Cubic Na2LiRhH6 from first principles

The starting structure is a calculated one from the Alexandria database (agm002279783).

We optimised the atoms and lattice with plane-wave PBEsol in GPAW, keeping the symmetry. For comparison we relaxed it with the hybrid HSE06 (VASP), the machine-learned potential PET-OMAD-S and r2SCAN (GPAW).

Computing times, on virtual CPUs of a shared Intel Xeon server
Method | k-points | One run
PBEsol (GPAW) | 6×6×6 | 40 s on 1 CPU
r2SCAN (GPAW) | 6×6×6 | 64 s on 2 CPUs
mBEEF (VASP) | 6×6×6 | not given
DD-r2SCANH (VASP) | 3×3×3 | not given
HSE06 (VASP) | 3×3×3 | not given
RPA@r2SCAN (VASP) | n/a | not given
PET-OMAD-S | n/a | 1 s on 1 CPU
PBEsol+DMFT (w2dynamics) | 14×14×14 | not given
One run is the wall time to compute the 10-atom cell from scratch, at fixed geometry with those k-points, plus any analysis of its bands, orbitals and charges, which differs between methods. One run of DD-r2SCANH (VASP) leaves out the run for its permittivity. Semilocal runs correct the energies, forces and stresses of HSE06 (VASP) for a coarse k-mesh, and a single run's time leaves them out. The RPA's time for a cell covers about twenty starts of its program, on the primitive cell and several k-meshes, which count as one run. DMFT's k-points and times are for primitive cells, which can have fewer atoms, and one run covers its bands and all the iterations of its loop.

The HSE06 k-mesh is coarse, which can put its gap about 0.05 eV off.

Property | Method and value
Band gap (eV) | PBEsol gives 2.99, HSE06 gives 4.37, r2SCAN gives 3.43
Formation energy (eV/atom) | PBEsol gives −0.395, HSE06 gives −0.446, PET-OMAD-S gives −0.391, r2SCAN gives −0.434
Volume per atom (Å³) | PBEsol gives 9.29, HSE06 gives 9.36, PET-OMAD-S gives 9.38, r2SCAN gives 9.35
Bulk modulus (GPa) | PBEsol gives 43, HSE06 gives 43, PET-OMAD-S gives 41, r2SCAN gives 44
Harmonic-mean electron mass (m_e) | PBEsol gives 0.681, HSE06 gives 0.663, r2SCAN gives 0.673
Shear modulus (GPa) | PBEsol gives 34, HSE06 gives 34, PET-OMAD-S gives 33, r2SCAN gives 35

In PBEsol the gap is direct; the valence edge is mainly Rh d; the conduction edge is mainly Rh d. Dynamical mean-field theory (PBEsol+DMFT in w2dynamics; U = 4.5 eV and J = 0.67 eV on Rh d) describes the paramagnet at 600 K. Such results depend on U and J, and a gap is typically 0.6 eV off. The paramagnet is an insulator, whose states are 44% Rh d just below the gap and 34% just above. It has a gap of about 2.9 eV and no large unscreened d moment.

At 0 K, PBEsol finds no imaginary vibration at the zone centre. The RPA's numerical error is about 5 meV per atom in a crystal with a clear gap and 15 in one without, or at times three times that, so it doesn't resolve smaller differences. In RPA@r2SCAN (VASP), at the PBEsol geometry and so with some strain energy, this crystal's formation energy from the elements is −0.380 eV/atom.

The crystal is cubic (Fm-3m). Its primitive cell in POSCAR format:
Na2LiRhH6
1.0
0 3.5948 3.5948
3.5948 0 3.5948
3.5948 3.5948 0
H Li Na Rh
6 1 2 1
Direct
0.7299 0.2701 0.2701
0.2701 0.7299 0.7299
0.2701 0.7299 0.2701
0.7299 0.2701 0.7299
0.2701 0.2701 0.7299
0.7299 0.7299 0.2701
0 0 0
0.25 0.25 0.25
0.75 0.75 0.75
0.5 0.5 0.5

Li has 6 H at 1.94 Å.